Pd6Au5Ag (P2/m)

The starting structure is a calculated one from the Alexandria database (agm006094630).

r2SCAN: meta-GGA DFT (our DFT code), gave the structure
HSE06: hybrid DFT (our DFT code), at the r2SCAN geometry
PBEsol: plane-wave DFT (our DFT code), relaxed for itself
PET-MAD-S 1.6: machine-learned potential, relaxed for itself

Computing times, on virtual CPUs of a shared Intel Xeon server
Method | k-points | One run
r2SCAN (our DFT code) | 6×6×5 | 2.4 min on 2 CPUs
r2SCAN (VASP) | 6×6×5 | not given
PBEsol (our DFT code) | 6×6×5 | 1.9 min on 1 CPU
r2SCAN+SOC (our DFT code) | 6×6×5 | 2.4 min on 4 CPUs
HSE06 (our DFT code) | 6×6×5 | 2.2 min on 8 CPUs
HSE12s (our DFT code) | 6×6×5 | 2.5 min on 8 CPUs
PET-MAD-S 1.6 | n/a | under 1 s on 1 CPU
One run is the wall time to compute the 12-atom cell from scratch, at fixed geometry with those k-points, plus any analysis of its bands, orbitals and charges, which differs between methods.

HSE06 tends to make a metal's bands too wide and its moments too large, so a GGA is often nearer to measurement. The density of states is a broadened average over interpolated bands, and can be 20% or more from the value at the Fermi level itself.

data_Pd6Au5Ag
_symmetry_space_group_name_H-M 'P2/m'
_symmetry_Int_Tables_number 10
_cell_length_a 4.897
_cell_length_b 5.695
_cell_length_c 6.94
_cell_angle_alpha 90
_cell_angle_beta 90.19
_cell_angle_gamma 90
loop_
_atom_site_label
_atom_site_fract_x
_atom_site_fract_y
_atom_site_fract_z
Pd1 0 0.25 0
Pd2 0.333 0.2498 0.6662
Ag1 0.5 0 0
Au1 0.5 0.5 0
Au2 0.1666 0 0.3319
Au3 0.1671 0.5 0.332

Property | r2SCAN | HSE06 | PBEsol | PET-MAD-S 1.6
Formation energy (eV/atom) | −0.101 | n/a | −0.077 | −0.077
Volume per atom (Å³) | 16.13 | n/a | 15.67 | 16.27
Bulk modulus (GPa) | n/a | n/a | 185 | 138
Density of states within 0.4 eV of E_F (states/eV per atom) | 0.73 | 0.42 | 0.84 | n/a
Shear modulus (GPa) | n/a | n/a | 50 | 39
Debye temperature from elasticity (K) | n/a | n/a | 243 | 216
Highest phonon at Γ (cm⁻¹) | n/a | n/a | 199 | 185

It has no band gap in r2SCAN, and the states at the Fermi level are mainly Pd d. It has none in HSE06 or HSE12s either.

At 0 K, PBEsol finds no imaginary vibration at the zone centre.